Relaxed structures: BaTe

One point defect at a time was put into BaTe: Te vacancy; Ba vacancy; C interstitial. The perfect cell has 32 atoms. Its lattice was held, and the atoms relaxed.

A neutral Te vacancy in BaTe (Fm-3m), 32-atom cell, spin-polarized, relaxed in PBE (GPAW):
{"group": "Im-3m", "cell": {"a": 14.152}, "sites": [["Ba", "8c", 0.25, 0.25, 0.25], ["Ba", "12d", 0, 0.25, 0.5], ["Ba", "12e", 0, 0, 0.2546], ["Te", "6b", 0, 0, 0.5], ["Te", "24h", 0, 0.2488, 0.2488]]}

A neutral Ba vacancy in BaTe (Fm-3m), 32-atom cell, spin-polarized, relaxed in PBE (GPAW):
{"group": "Im-3m", "cell": {"a": 14.152}, "sites": [["Ba", "6b", 0, 0, 0.5], ["Ba", "24h", 0, 0.2482, 0.2482], ["Te", "8c", 0.25, 0.25, 0.25], ["Te", "12d", 0, 0.25, 0.5], ["Te", "12e", 0, 0, 0.2568]]}

A neutral C interstitial in BaTe (Fm-3m), 32-atom cell, spin-polarized, relaxed in PBE (GPAW):
{"group": "R3m", "cell": {"a": 20.014, "c": 12.256}, "sites": [["Ba", "3a", 0, 0, 0.7549], ["Ba", "9b", 0.0879, 0.1758, 0.4277], ["Ba", "9b", 0.1605, 0.0803, 0.082], ["Ba", "9b", 0.1674, 0.3348, 0.0832], ["Ba", "18c", 0.001, 0.2518, 0.7511], ["C", "3a", 0, 0, 0.1167], ["Te", "3a", 0, 0, 0.2876], ["Te", "9b", 0.0858, 0.1716, 0.9127], ["Te", "9b", 0.1662, 0.0831, 0.5857], ["Te", "9b", 0.1691, 0.3382, 0.5866], ["Te", "18c", 0.0013, 0.249, 0.2509]]}
